Relaxed structures: TaNbCN

One point defect at a time was put into TaNbCN: C vacancy; Ta-on-Nb antisite; Ta vacancy. The perfect cell has 28 atoms. Its lattice was held, and the atoms relaxed.

A neutral C vacancy in TaNbCN (R3m), 28-atom cell, relaxed in PBE (VASP):
{"group": "R3", "cell": {"a": 8.339, "c": 15.524}, "sites": [["C", "9b", 0.0475, 0.81, 0.9532], ["C", "9b", 0.1433, 0.4289, 0.2875], ["N", "3a", 0, 0, 0.7833], ["N", "9b", 0.0473, 0.8069, 0.4519], ["N", "9b", 0.1416, 0.4274, 0.7824], ["Nb", "3a", 0, 0, 0.5409], ["Nb", "9b", 0.0474, 0.815, 0.2075], ["Nb", "9b", 0.1388, 0.4259, 0.5419], ["Ta", "3a", 0, 0, 0.0317], ["Ta", "9b", 0.0462, 0.8065, 0.6971], ["Ta", "9b", 0.1497, 0.436, 0.0308]]}

A neutral Ta-on-Nb antisite in TaNbCN (R3m), 28-atom cell, relaxed in PBE (VASP):
{"group": "R3", "cell": {"a": 8.339, "c": 15.524}, "sites": [["C", "3a", 0, 0, 0.2874], ["C", "9b", 0.0475, 0.8094, 0.9539], ["C", "9b", 0.144, 0.4304, 0.2864], ["N", "3a", 0, 0, 0.7834], ["N", "9b", 0.047, 0.8119, 0.4505], ["N", "9b", 0.143, 0.4285, 0.7833], ["Nb", "9b", 0.0473, 0.8098, 0.2096], ["Nb", "9b", 0.143, 0.4293, 0.5431], ["Ta", "3a", 0, 0, 0.0297], ["Ta", "3a", 0, 0, 0.5422], ["Ta", "9b", 0.0474, 0.8089, 0.6966], ["Ta", "9b", 0.1408, 0.428, 0.029]]}

A neutral Ta vacancy in TaNbCN (R3m), 28-atom cell, relaxed in PBE (VASP):
{"group": "R3", "cell": {"a": 8.339, "c": 15.524}, "sites": [["C", "3a", 0, 0, 0.0039], ["C", "9b", 0.0497, 0.8088, 0.6672], ["C", "9b", 0.1445, 0.4273, 0.0011], ["N", "3a", 0, 0, 0.4999], ["N", "9b", 0.0455, 0.8076, 0.1653], ["N", "9b", 0.1337, 0.4137, 0.4997], ["Nb", "3a", 0, 0, 0.2572], ["Nb", "9b", 0.0569, 0.8269, 0.9162], ["Nb", "9b", 0.1486, 0.4355, 0.2587], ["Ta", "9b", 0.0553, 0.8074, 0.4123], ["Ta", "9b", 0.1413, 0.4217, 0.7444]]}
